Relaxed structures: BaCuZnAl

In BaCuZnAl, one Al atom in 8 was replaced by Si, Ge or Cd. All runs used one cell of 32 atoms, in which the atoms and the lattice relaxed.

BaCuZnAl (R3m), relaxed in HSE06:
{"group": "R3m", "cell": {"a": 4.416, "c": 17.53}, "sites": [["Al", "3a", 0, 0, 0.4924], ["Ba", "3a", 0, 0, 0.9995], ["Cu", "3a", 0, 0, 0.8149], ["Zn", "3a", 0, 0, 0.1879]]}

Si substituting for Al in BaCuZnAl (R3m), 1 in 8, relaxed in r2SCAN:
{"group": "R3m", "cell": {"a": 8.67, "c": 35.089}, "sites": [["Al", "3a", 0, 0, 0.7445], ["Al", "9b", 0.1667, 0.3334, 0.5795], ["Al", "9b", 0.1669, 0.3337, 0.0801], ["Ba", "3a", 0, 0, 0.4999], ["Ba", "3a", 0, 0, 0.9993], ["Ba", "9b", 0.0021, 0.5011, 0.9994], ["Ba", "9b", 0.168, 0.336, 0.8338], ["Cu", "3a", 0, 0, 0.4076], ["Cu", "3a", 0, 0, 0.9057], ["Cu", "9b", 0.0003, 0.5001, 0.4081], ["Cu", "9b", 0.0061, 0.5031, 0.9076], ["Si", "3a", 0, 0, 0.2411], ["Zn", "3a", 0, 0, 0.0935], ["Zn", "3a", 0, 0, 0.5942], ["Zn", "9b", 0.1671, 0.3343, 0.4272], ["Zn", "9b", 0.1677, 0.3353, 0.9286]]}

Si substituting for Al in BaCuZnAl (R3m), 1 in 8, relaxed in PBEsol:
{"group": "R3m", "cell": {"a": 8.603, "c": 34.472}, "sites": [["Al", "3a", 0, 0, 0.7561], ["Al", "9b", 0.0004, 0.5002, 0.754], ["Al", "9b", 0.1667, 0.3334, 0.5878], ["Ba", "3a", 0, 0, 0.0001], ["Ba", "3a", 0, 0, 0.5006], ["Ba", "9b", 0.003, 0.5015, 0.9995], ["Ba", "9b", 0.1678, 0.3356, 0.8338], ["Cu", "3a", 0, 0, 0.0927], ["Cu", "3a", 0, 0, 0.5941], ["Cu", "9b", 0.1668, 0.3336, 0.4256], ["Cu", "9b", 0.1697, 0.3395, 0.9261], ["Si", "3a", 0, 0, 0.2587], ["Zn", "3a", 0, 0, 0.4057], ["Zn", "3a", 0, 0, 0.9051], ["Zn", "9b", 0.001, 0.5005, 0.4052], ["Zn", "9b", 0.0025, 0.5012, 0.9041]]}

Si substituting for Al in BaCuZnAl (R3m), 1 in 8, relaxed in HSE06:
{"group": "R3m", "cell": {"a": 8.786, "c": 35.082}, "sites": [["Al", "3a", 0, 0, 0.2551], ["Al", "9b", 0, 0.5, 0.7539], ["Al", "9b", 0.0004, 0.5002, 0.2534], ["Ba", "3a", 0, 0, 0.0007], ["Ba", "3a", 0, 0, 0.5005], ["Ba", "9b", 0.0032, 0.5016, 0.4996], ["Ba", "9b", 0.1672, 0.3345, 0.3335], ["Cu", "3a", 0, 0, 0.0948], ["Cu", "3a", 0, 0, 0.5929], ["Cu", "9b", 0.1668, 0.3336, 0.9256], ["Cu", "9b", 0.1694, 0.3388, 0.4259], ["Si", "3a", 0, 0, 0.7581], ["Zn", "3a", 0, 0, 0.4058], ["Zn", "3a", 0, 0, 0.9065], ["Zn", "9b", 0.001, 0.5005, 0.9058], ["Zn", "9b", 0.002, 0.501, 0.4046]]}

Ge substituting for Al in BaCuZnAl (R3m), 1 in 8, relaxed in r2SCAN:
{"group": "R3m", "cell": {"a": 8.691, "c": 35.102}, "sites": [["Al", "3a", 0, 0, 0.7439], ["Al", "9b", 0.1669, 0.3337, 0.0806], ["Al", "9b", 0.167, 0.334, 0.5796], ["Ba", "3a", 0, 0, 0.4999], ["Ba", "3a", 0, 0, 0.9995], ["Ba", "9b", 0.0024, 0.5012, 0.9996], ["Ba", "9b", 0.1672, 0.3344, 0.8337], ["Cu", "3a", 0, 0, 0.4076], ["Cu", "3a", 0, 0, 0.9054], ["Cu", "9b", 0.0002, 0.5001, 0.9082], ["Cu", "9b", 0.0003, 0.5001, 0.4081], ["Ge", "3a", 0, 0, 0.2366], ["Zn", "3a", 0, 0, 0.0936], ["Zn", "3a", 0, 0, 0.5941], ["Zn", "9b", 0.0004, 0.5002, 0.5956], ["Zn", "9b", 0.1672, 0.3344, 0.4272]]}

Ge substituting for Al in BaCuZnAl (R3m), 1 in 8, relaxed in PBEsol:
{"group": "R3m", "cell": {"a": 8.624, "c": 34.479}, "sites": [["Al", "3a", 0, 0, 0.2433], ["Al", "9b", 0.1669, 0.3337, 0.5798], ["Al", "9b", 0.1669, 0.3339, 0.0791], ["Ba", "3a", 0, 0, 0.4996], ["Ba", "3a", 0, 0, 0], ["Ba", "9b", 0.0023, 0.5011, 0.4997], ["Ba", "9b", 0.167, 0.334, 0.3337], ["Cu", "3a", 0, 0, 0.4057], ["Cu", "3a", 0, 0, 0.9074], ["Cu", "9b", 0.0002, 0.5001, 0.9078], ["Cu", "9b", 0.0005, 0.5002, 0.4078], ["Ge", "3a", 0, 0, 0.7367], ["Zn", "3a", 0, 0, 0.0949], ["Zn", "3a", 0, 0, 0.5945], ["Zn", "9b", 0.1669, 0.3339, 0.4295], ["Zn", "9b", 0.1672, 0.3345, 0.928]]}

Ge substituting for Al in BaCuZnAl (R3m), 1 in 8, relaxed in HSE06:
{"group": "R3m", "cell": {"a": 8.809, "c": 35.089}, "sites": [["Al", "3a", 0, 0, 0.7443], ["Al", "9b", 0.1669, 0.3337, 0.0804], ["Al", "9b", 0.1669, 0.3338, 0.5797], ["Ba", "3a", 0, 0, 0.4995], ["Ba", "3a", 0, 0, 0.9995], ["Ba", "9b", 0.0011, 0.5006, 0.9999], ["Ba", "9b", 0.1676, 0.3352, 0.8335], ["Cu", "3a", 0, 0, 0.4072], ["Cu", "3a", 0, 0, 0.9052], ["Cu", "9b", 0.0003, 0.5001, 0.4078], ["Cu", "9b", 0.1668, 0.3337, 0.2411], ["Ge", "3a", 0, 0, 0.2383], ["Zn", "3a", 0, 0, 0.0936], ["Zn", "3a", 0, 0, 0.5942], ["Zn", "9b", 0.0003, 0.5002, 0.5956], ["Zn", "9b", 0.1672, 0.3344, 0.4275]]}

Cd substituting for Al in BaCuZnAl (R3m), 1 in 8, relaxed in r2SCAN:
{"group": "R3m", "cell": {"a": 8.754, "c": 35.077}, "sites": [["Al", "3a", 0, 0, 0.2466], ["Al", "9b", 0, 0.5, 0.2463], ["Al", "9b", 0.1668, 0.3336, 0.079], ["Ba", "3a", 0, 0, 0.5005], ["Ba", "3a", 0, 0, 0.9994], ["Ba", "9b", 0.0014, 0.5007, 0.9992], ["Ba", "9b", 0.1674, 0.3348, 0.8334], ["Cd", "3a", 0, 0, 0.7462], ["Cu", "3a", 0, 0, 0.4071], ["Cu", "3a", 0, 0, 0.9074], ["Cu", "9b", 0.1667, 0.3335, 0.2407], ["Cu", "9b", 0.1726, 0.3453, 0.7405], ["Zn", "3a", 0, 0, 0.0944], ["Zn", "3a", 0, 0, 0.5944], ["Zn", "9b", 0.0001, 0.5001, 0.5939], ["Zn", "9b", 0.0077, 0.5038, 0.0944]]}

Cd substituting for Al in BaCuZnAl (R3m), 1 in 8, relaxed in PBEsol:
{"group": "R3m", "cell": {"a": 8.684, "c": 34.47}, "sites": [["Al", "3a", 0, 0, 0.2459], ["Al", "9b", 0.1667, 0.3334, 0.579], ["Al", "9b", 0.1669, 0.3338, 0.0784], ["Ba", "3a", 0, 0, 0.5005], ["Ba", "3a", 0, 0, 0.9995], ["Ba", "9b", 0.0015, 0.5008, 0.9994], ["Ba", "9b", 0.1674, 0.3349, 0.8335], ["Cd", "3a", 0, 0, 0.746], ["Cu", "3a", 0, 0, 0.4067], ["Cu", "3a", 0, 0, 0.9071], ["Cu", "9b", 0.1667, 0.3335, 0.2404], ["Cu", "9b", 0.1724, 0.3448, 0.7403], ["Zn", "3a", 0, 0, 0.0953], ["Zn", "3a", 0, 0, 0.5951], ["Zn", "9b", 0, 0.5, 0.5947], ["Zn", "9b", 0.0072, 0.5036, 0.0951]]}

Cd substituting for Al in BaCuZnAl (R3m), 1 in 8, relaxed in HSE06:
{"group": "R3m", "cell": {"a": 8.875, "c": 35.122}, "sites": [["Al", "3a", 0, 0, 0.7468], ["Al", "9b", 0, 0.5, 0.7463], ["Al", "9b", 0.1667, 0.3335, 0.5786], ["Ba", "3a", 0, 0, 0.0006], ["Ba", "3a", 0, 0, 0.4993], ["Ba", "9b", 0.0021, 0.501, 0.4991], ["Ba", "9b", 0.1677, 0.3353, 0.3336], ["Cd", "3a", 0, 0, 0.2469], ["Cu", "3a", 0, 0, 0.4072], ["Cu", "3a", 0, 0, 0.9071], ["Cu", "9b", 0.1668, 0.3336, 0.7405], ["Cu", "9b", 0.1727, 0.3454, 0.2404], ["Zn", "3a", 0, 0, 0.0946], ["Zn", "3a", 0, 0, 0.5946], ["Zn", "9b", 0.0003, 0.5002, 0.094], ["Zn", "9b", 0.0081, 0.504, 0.5945]]}
